Orthorhombic CoPd5Ni6 from first principles

The starting structure is that of Ni (P6_3/mmc), with 1/12 of the Ni replaced by Co and 5/12 of the Ni replaced by Pd in one ordered arrangement.

VASP relaxed the cell in PBEsol, with PBE PAW potentials (Co, Ni, Pd), a 500 eV cutoff, Gaussian smearing of 0.1 eV. That geometry also served for r2SCAN (VASP). A copy was also relaxed with the machine-learned potential MACE-MPA-0.

Computing times, on virtual CPUs of a shared Intel Xeon server
Method | k-points | One run
PBEsol (VASP) | 12×7×2 | 2.7 min on 12 CPUs
r2SCAN (VASP) | 12×7×2 | 8.6 min on 16 CPUs
MACE-MPA-0 | n/a | under 1 s on 1 CPU
One run is the wall time to compute the 12-atom cell from scratch, at fixed geometry with those k-points, plus any analysis of its bands, orbitals and charges, which differs between methods.

The spins were started parallel, and another order may lie lower.

Orthorhombic, Pmm2 (No. 25), with a = 2.618 Å, b = 4.204 Å, c = 13.452 Å
Co 1a (0, 0, 0.6092)
Ni 1b (0, 1/2, 0.7114), 1c (1/2, 0, 0.7603), 1d (1/2, 1/2, 0.5643), 1c (1/2, 0, 0.4559), 1a (0, 0, 0.2916), 1b (0, 1/2, 0.0506)
Pd 1d (1/2, 1/2, 0.8725), 1a (0, 0, 0.9382), 1b (0, 1/2, 0.4037), 1d (1/2, 1/2, 0.2281), 1c (1/2, 0, 0.1143)

At 0 K, MACE-MPA-0 finds no imaginary vibration at the zone centre. In PBEsol it is unstable against its elements.

Property | Method and value
Formation energy (eV/atom) | PBEsol gives 0.085, MACE-MPA-0 gives 0.071
Spin moment per atom (μB) | PBEsol gives 0.61, r2SCAN gives 0.68
Volume per atom (Å³) | PBEsol gives 12.34, MACE-MPA-0 gives 12.98
Bulk modulus (GPa) | MACE-MPA-0 gives 176

It has no band gap in PBEsol, and the states at the Fermi level are mainly Ni d and Pd d.